Crystal record: Ca2SnGe (Amm2)

The starting structure is that of CaSn (Cmcm), with 1/2 of the Sn replaced by Ge in one ordered arrangement.

How was it computed?
We optimised the atoms and lattice with plane-wave PBE in GPAW, keeping the symmetry. For comparison we relaxed it with the machine-learned potential PET-OMat-S.

Computing times, on virtual CPUs of a shared server
Method | k-points | One run
PBE (GPAW) | 10×9×9 | 3.3 min on 2 CPUs
PET-OMat-S | n/a | under 1 s on 1 CPU
One run is the wall time to compute the 4-atom cell from scratch, at fixed geometry with those k-points, plus any analysis of its bands, orbitals and charges, which differs between methods.

The density of states is a broadened average over interpolated bands, and can be 20% or more from the value at the Fermi level itself. The Fermi velocity is from interpolated bands, which at times puts it 10 to 20% too low.

What does the calculation predict?
Property | PBE | PET-OMat-S
Formation energy (eV/atom) | −0.630 | −0.640
Volume per atom (Å³) | 27.99 | 28.06
Bulk modulus (GPa) | n/a | 40
Density of states at E_F (states/eV per atom) | 0.47 | n/a
Mean Fermi velocity (10⁵ m/s) | 4.2 | n/a

It has no band gap in PBE.

What is known of its stability?
At 0 K, PET-OMat-S finds no imaginary vibration in a supercell of 64 atoms.

Where are the atoms?
The crystal is orthorhombic, Amm2 (No. 38), with a = 4.208 Å, b = 4.715 Å, c = 11.288 Å. Its sites are Ca 2a (0, 0, 0.8601), 2b (1/2, 0, 0.1339); Ge 2a (0, 0, 0.5840); Sn 2b (1/2, 0, 0.4220).